Relaxed structures: CdSnO3

Biaxial strain was applied to CdSnO3 in the (11-20) plane. Positive strain is tensile. The atoms and the rest of the lattice relaxed, so that the only stress is the imposed one.

CdSnO3 (R32), +1% biaxial strain in the (11-20) plane, relaxed in PBE (VASP):
{"group": "C2", "cell": {"a": 9.888, "b": 5.596, "c": 5.926, "beta": 123.79}, "sites": [["Cd", "4c", 0.1144, 0.0021, 0.3375], ["O", "2a", 0, 0.3344, 0], ["O", "2b", 0, 0.2262, 0.5], ["O", "4c", 0.1344, 0.6357, 0.4994], ["O", "4c", 0.1688, 0.8324, 0.002], ["Sn", "4c", 0.1033, 0.4995, 0.8097]]}

CdSnO3 (R32), +2% biaxial strain in the (11-20) plane, relaxed in PBE (VASP):
{"group": "C2", "cell": {"a": 9.986, "b": 5.539, "c": 5.985, "beta": 123.79}, "sites": [["Cd", "4c", 0.1159, 0.0043, 0.3362], ["O", "2a", 0, 0.334, 0], ["O", "2b", 0, 0.2235, 0.5], ["O", "4c", 0.1332, 0.636, 0.4987], ["O", "4c", 0.1704, 0.832, 0.0042], ["Sn", "4c", 0.1028, 0.4989, 0.8081]]}

CdSnO3 (R32), +3% biaxial strain in the (11-20) plane, relaxed in PBE (VASP):
{"group": "C2", "cell": {"a": 10.084, "b": 5.482, "c": 6.043, "beta": 123.79}, "sites": [["Cd", "4c", 0.1175, 0.0067, 0.3349], ["O", "2a", 0, 0.3332, 0], ["O", "2b", 0, 0.2209, 0.5], ["O", "4c", 0.132, 0.6365, 0.4978], ["O", "4c", 0.1722, 0.8314, 0.0066], ["Sn", "4c", 0.1024, 0.4984, 0.8066]]}

CdSnO3 (R32), +3% biaxial strain in the (11-20) plane, other dimensions held, relaxed in PBE (VASP):
{"group": "C2", "cell": {"a": 10.084, "b": 5.652, "c": 6.043, "beta": 123.79}, "sites": [["Cd", "4c", 0.1159, 0.0038, 0.3391], ["O", "2a", 0, 0.3359, 0], ["O", "2b", 0, 0.2272, 0.5], ["O", "4c", 0.1329, 0.6358, 0.4984], ["O", "4c", 0.1718, 0.8296, 0.0038], ["Sn", "4c", 0.1027, 0.4993, 0.8079]]}
